Computed properties of Au4InBi (R3)

This crystal was modelled from Au4InSn (R3; itself made from Au5Sn by substitution) by replacing Sn by Bi.

Method
Structure relaxed by PBEsol in the program VASP. Relaxed separately: the machine-learned potential PET-OMat-S.

Computing times, on virtual CPUs of a shared server
Method | k-points | One run
PBEsol (VASP) | 8×8×8 | 3.9 min on 2 CPUs
PET-OMat-S | n/a | under 1 s on 1 CPU
One run is the wall time to compute the 6-atom cell from scratch, at fixed geometry with those k-points, plus any analysis of its bands, orbitals and charges, which differs between methods.

A machine-learned potential finds that this structure, once disturbed, distorts and gains at least 5 meV per atom.

Properties
Property | Method and value
Formation energy (eV/atom) | PBEsol gives −0.075, PET-OMat-S gives −0.077
Volume per atom (Å³) | PBEsol gives 20.15, PET-OMat-S gives 21.31

It has no band gap in PBEsol.

Stability
At 0 K, PET-OMat-S finds a vibration that is very soft or unstable.

Structure
The crystal is trigonal (R3). Its primitive cell in extended XYZ format, in Å:
6
Lattice="2.7748 1.602 4.5323 -2.7748 1.602 4.5323 0 -3.2041 4.5323" pbc="T T T"
In 0 0 3.991
Bi 0 0 0.525
Au -1.55 -0.516 6.804
Au 0.328 1.6 6.804
Au 1.222 -1.084 6.804
Au 0 0 9.066